Relaxed structures: PdNiSi

Films of PdNiSi with (010) faces were cut to different thicknesses. Each has the bulk's composition, and bare surfaces. Indices refer to the conventional cell of the ordered crystal (Amm2). The in-plane lattice was held at the bulk's, and all atoms relaxed.

The (010) surface of PdNiSi (Amm2), 5.6 Å film, relaxed in PBEsol:
9
Lattice="3.1913 0 0 0 6.2996 0 0 0 17.0779" pbc="T T F"
Si 0 0.109 6.73
Ni 1.596 1.687 6.701
Pd 0 3.979 6.886
Ni 0 1.614 8.539
Si 1.596 3.207 8.539
Pd 1.596 5.678 8.539
Pd 0 3.979 10.192
Si 0 0.109 10.348
Ni 1.596 1.687 10.377

The (010) surface of PdNiSi (Amm2), 11.2 Å film, relaxed in PBEsol:
18
Lattice="3.1913 0 0 0 6.2996 0 0 0 22.6999" pbc="T T F"
Si 0 0.077 6.717
Ni 1.596 1.636 6.732
Pd 0 3.944 6.885
Si 1.596 3.14 8.494
Pd 1.596 5.685 8.499
Ni 0 1.558 8.638
Pd 0 4.032 10.112
Si 0 0.099 10.389
Ni 1.596 1.877 10.619
Ni 1.596 5.027 12.08
Si 0 3.249 12.31
Pd 0 0.882 12.588
Ni 0 4.708 14.062
Pd 1.596 2.535 14.201
Si 1.596 6.29 14.206
Pd 0 0.794 15.815
Si 0 3.227 15.983
Ni 1.596 4.786 15.968

The (010) surface of PdNiSi (Amm2), 16.9 Å film, relaxed in PBEsol:
27
Lattice="3.1913 0 0 0 6.2996 0 0 0 28.3218" pbc="T T F"
Si 0 0.086 6.726
Ni 1.596 1.646 6.738
Pd 0 3.953 6.894
Si 1.596 3.152 8.506
Pd 1.596 5.691 8.507
Ni 0 1.571 8.642
Pd 0 4.04 10.128
Si 0 0.106 10.385
Ni 1.596 1.88 10.63
Ni 1.596 4.948 12.134
Si 0 3.21 12.319
Pd 0 0.832 12.59
Pd 1.596 2.522 14.161
Ni 0 4.639 14.161
Si 1.596 6.2 14.161
Pd 0 0.832 15.732
Si 0 3.21 16.002
Ni 1.596 4.948 16.187
Ni 1.596 1.88 17.692
Si 0 0.106 17.937
Pd 0 4.04 18.194
Ni 0 1.571 19.68
Si 1.596 3.152 19.816
Pd 1.596 5.691 19.815
Pd 0 3.953 21.428
Si 0 0.086 21.596
Ni 1.596 1.646 21.584

The (010) surface of PdNiSi (Amm2), 22.5 Å film, relaxed in PBEsol:
36
Lattice="3.1913 0 0 0 6.2996 0 0 0 33.9437" pbc="T T F"
Si 0 0.095 6.736
Ni 1.596 1.654 6.751
Pd 0 3.961 6.906
Si 1.596 3.159 8.518
Pd 1.596 5.701 8.518
Ni 0 1.58 8.655
Pd 0 4.048 10.137
Si 0 0.113 10.397
Ni 1.596 1.886 10.644
Ni 1.596 4.945 12.148
Si 0 3.209 12.327
Pd 0 0.831 12.605
Pd 1.596 2.524 14.17
Ni 0 4.641 14.172
Si 1.596 6.2 14.175
Pd 0 0.835 15.742
Si 0 3.211 16.005
Ni 1.596 4.952 16.205
Ni 1.596 1.802 17.739
Si 0 0.061 17.939
Pd 0 3.985 18.202
Ni 0 1.491 19.772
Si 1.596 3.051 19.769
Pd 1.596 5.674 19.774
Pd 0 3.98 21.339
Si 0 0.06 21.617
Ni 1.596 1.795 21.795
Ni 1.596 5.036 23.299
Si 0 3.263 23.547
Pd 0 0.898 23.806
Ni 0 4.73 25.289
Si 1.596 0.009 25.426
Pd 1.596 2.551 25.426
Pd 0 0.811 27.037
Si 0 3.245 27.208
Ni 1.596 4.804 27.192
